Relaxed structures: NbRu2Pt

In NbRu2Pt, every Ru atom was replaced by Cu, Mo or Rh. Each began in the structure of NbRu2Pt, and the atoms and the lattice relaxed within its symmetry.

NbRu2Pt (P4/mmm), relaxed in TM (VASP):
{"group": "P4/mmm", "cell": {"a": 3.909, "c": 3.842}, "sites": [["Nb", "1a", 0, 0, 0], ["Pt", "1c", 0.5, 0.5, 0], ["Ru", "2e", 0, 0.5, 0.5]]}

NbRu2Pt (P4/mmm), relaxed in LAK (VASP):
{"group": "P4/mmm", "cell": {"a": 3.962, "c": 3.905}, "sites": [["Nb", "1a", 0, 0, 0], ["Pt", "1c", 0.5, 0.5, 0], ["Ru", "2e", 0, 0.5, 0.5]]}

NbCu2Pt (P4/mmm), unstable to distortion according to a learned potential, relaxed in PBEsol (our DFT code):
{"group": "P4/mmm", "cell": {"a": 3.756, "c": 4.003}, "sites": [["Cu", "2e", 0, 0.5, 0.5], ["Nb", "1a", 0, 0, 0], ["Pt", "1c", 0.5, 0.5, 0]]}

NbCu2Pt (P4/mmm), unstable to distortion according to a learned potential, relaxed in TM (VASP):
{"group": "P4/mmm", "cell": {"a": 3.772, "c": 3.971}, "sites": [["Cu", "2e", 0, 0.5, 0.5], ["Nb", "1a", 0, 0, 0], ["Pt", "1c", 0.5, 0.5, 0]]}

NbCu2Pt (P4/mmm), unstable to distortion according to a learned potential, relaxed in LAK (VASP):
{"group": "P4/mmm", "cell": {"a": 3.789, "c": 4.197}, "sites": [["Cu", "2e", 0, 0.5, 0.5], ["Nb", "1a", 0, 0, 0], ["Pt", "1c", 0.5, 0.5, 0]]}

NbMo2Pt (P4/mmm), unstable to distortion according to a learned potential, relaxed in PBEsol (our DFT code):
{"group": "P4/mmm", "cell": {"a": 3.893, "c": 4.137}, "sites": [["Mo", "2e", 0, 0.5, 0.5], ["Nb", "1a", 0, 0, 0], ["Pt", "1c", 0.5, 0.5, 0]]}

NbMo2Pt (P4/mmm), unstable to distortion according to a learned potential, relaxed in TM (VASP):
{"group": "P4/mmm", "cell": {"a": 3.901, "c": 4.172}, "sites": [["Mo", "2e", 0, 0.5, 0.5], ["Nb", "1a", 0, 0, 0], ["Pt", "1c", 0.5, 0.5, 0]]}

NbMo2Pt (P4/mmm), unstable to distortion according to a learned potential, relaxed in LAK (VASP):
{"group": "P4/mmm", "cell": {"a": 3.918, "c": 4.338}, "sites": [["Mo", "2e", 0, 0.5, 0.5], ["Nb", "1a", 0, 0, 0], ["Pt", "1c", 0.5, 0.5, 0]]}

NbRh2Pt (P4/mmm), relaxed in TM (VASP):
{"group": "P4/mmm", "cell": {"a": 3.923, "c": 3.829}, "sites": [["Nb", "1a", 0, 0, 0], ["Pt", "1c", 0.5, 0.5, 0], ["Rh", "2e", 0, 0.5, 0.5]]}

NbRh2Pt (P4/mmm), relaxed in LAK (VASP):
{"group": "P4/mmm", "cell": {"a": 3.981, "c": 3.898}, "sites": [["Nb", "1a", 0, 0, 0], ["Pt", "1c", 0.5, 0.5, 0], ["Rh", "2e", 0, 0.5, 0.5]]}

NbCu2Pt (P4/mmm), held on the lattice of NbRu2Pt, relaxed in r2SCAN (our DFT code):
{"group": "P4/mmm", "cell": {"a": 3.918, "c": 3.849}, "sites": [["Cu", "2e", 0, 0.5, 0.5], ["Nb", "1a", 0, 0, 0], ["Pt", "1c", 0.5, 0.5, 0]]}

NbCu2Pt (P4/mmm), held on the lattice of NbRu2Pt, relaxed in PBEsol (our DFT code):
{"group": "P4/mmm", "cell": {"a": 3.896, "c": 3.828}, "sites": [["Cu", "2e", 0, 0.5, 0.5], ["Nb", "1a", 0, 0, 0], ["Pt", "1c", 0.5, 0.5, 0]]}

NbCu2Pt (P4/mmm), held on the lattice of NbRu2Pt, relaxed in TM (VASP):
{"group": "P4/mmm", "cell": {"a": 3.909, "c": 3.842}, "sites": [["Cu", "2e", 0, 0.5, 0.5], ["Nb", "1a", 0, 0, 0], ["Pt", "1c", 0.5, 0.5, 0]]}

NbCu2Pt (P4/mmm), held on the lattice of NbRu2Pt, relaxed in LAK (VASP):
{"group": "P4/mmm", "cell": {"a": 3.962, "c": 3.905}, "sites": [["Cu", "2e", 0, 0.5, 0.5], ["Nb", "1a", 0, 0, 0], ["Pt", "1c", 0.5, 0.5, 0]]}
